Relaxed structures: Ga3InSb4

In Ga3InSb4, one In atom in 4 was replaced by Mg or Cd. All runs used one cell of 32 atoms, in which the atoms and the lattice relaxed.

Mg substituting for In in Ga3InSb4 (Cm), 1 in 4, relaxed in PBE:
32
Lattice="0 -8.8057 0 3.6523 4.4029 -6.8367 13.0147 -4.4029 6.8922" pbc="T T T"
In 3.062 -2.196 -5.678
In 3.062 2.196 -5.678
Sb 5.559 -2.202 -4.344
Sb 5.559 2.202 -4.344
Ga 5.755 -4.403 -2.784
Ga 5.772 0 -2.796
Ga 9.551 -6.642 -2.307
Ga 1.239 -4.403 -2.298
Ga 9.551 -2.164 -2.307
Ga 1.262 0 -2.291
Sb 8.186 -4.403 -1.597
Sb 8.156 0 -1.568
Sb 11.977 -6.617 -1.006
Sb 3.655 -4.403 -1.018
Sb 11.977 -2.189 -1.006
Sb 3.671 0 -1.016
Ga 12.132 -8.806 0.619
Ga 3.825 -6.595 0.59
Ga 12.115 -4.403 0.575
Ga 3.825 -2.211 0.59
Mg 7.801 -8.806 1.171
In 7.693 -4.403 1.203
Sb 14.488 -8.806 1.931
Sb 6.161 -6.678 1.885
Sb 14.464 -4.403 1.93
Sb 6.161 -2.128 1.885
Sb 10.223 -8.806 2.511
Sb 10.225 -4.403 2.514
Ga 10.424 -10.989 4.059
Ga 10.424 -6.623 4.059
Sb 12.851 -11.015 5.259
Sb 12.851 -6.596 5.259

Cd substituting for In in Ga3InSb4 (Cm), 1 in 4, relaxed in PBE:
32
Lattice="0 -8.8151 0 3.6527 4.4076 -6.8372 13.019 -4.4076 6.8944" pbc="T T T"
In 3.06 -2.2 -5.68
In 3.06 2.2 -5.68
Sb 5.558 -2.203 -4.346
Sb 5.558 2.203 -4.346
Ga 5.746 -4.408 -2.791
Ga 5.765 0 -2.799
Ga 9.556 -6.643 -2.293
Ga 1.236 -4.408 -2.3
Ga 9.556 -2.172 -2.293
Ga 1.258 0 -2.292
Sb 8.182 -4.408 -1.607
Sb 8.156 0 -1.575
Sb 11.983 -6.621 -1.002
Sb 3.653 -4.408 -1.019
Sb 11.983 -2.194 -1.002
Sb 3.671 0 -1.015
Ga 12.142 -8.815 0.614
Ga 3.822 -6.603 0.586
Ga 12.128 -4.408 0.579
Ga 3.822 -2.212 0.586
Cd 7.796 -8.815 1.183
In 7.72 -4.408 1.193
Sb 14.494 -8.815 1.932
Sb 6.157 -6.659 1.893
Sb 14.475 -4.408 1.932
Sb 6.157 -2.157 1.893
Sb 10.234 -8.815 2.51
Sb 10.238 -4.408 2.517
Ga 10.426 -11.002 4.061
Ga 10.426 -6.628 4.061
Sb 12.854 -11.026 5.26
Sb 12.854 -6.604 5.26
